Li2InAs (P4/mmm)

Li2InAs was built from Li2InSb (P4/mmm; itself made from LiPb by substitution) by replacing Sb by As.

How was it computed?
Structure relaxed by PBEsol in the program VASP. Relaxed separately: the machine-learned potential PET-OMAD-S.

Computing times, on virtual CPUs of a shared server
Method | k-points | One run
PBEsol (VASP) | 11×11×5 | not given
MS2 (GPAW) | 11×11×5 | 2 min on 2 CPUs
PET-OMAD-S | n/a | under 1 s on 1 CPU
One run is the wall time to compute the 4-atom cell from scratch, at fixed geometry with those k-points, plus any analysis of its bands, orbitals and charges, which differs between methods.

A machine-learned potential finds that this structure, once disturbed, distorts and gains at least 38 meV per atom. The density of states is a broadened average over interpolated bands, and can be 20% or more from the value at the Fermi level itself.

What does the calculation predict?
Property | Method and value
Formation energy (eV/atom) | PBEsol gives −0.376, PET-OMAD-S gives −0.378
Volume per atom (Å³) | PBEsol gives 17.35, PET-OMAD-S gives 17.16
Bulk modulus (GPa) | PET-OMAD-S gives 41
Density of states within 0.4 eV of E_F (states/eV per atom) | PBEsol gives 0.31

It has no band gap in PBEsol, and the states at the Fermi level are mainly As p and In p.

What is known of its stability?
At 0 K, PET-OMAD-S finds it unstable, with imaginary vibration in a supercell of 16 atoms (down to 76i cm⁻¹).

Where are the atoms?
{"space_group": "P4/mmm (No. 123)", "abc_angstrom": [3.181, 3.181, 6.86], "angles": [90, 90, 90], "sites": [["Li", "2g", 0, 0, 0.2845], ["In", "1c", 0.5, 0.5, 0], ["As", "1d", 0.5, 0.5, 0.5]]}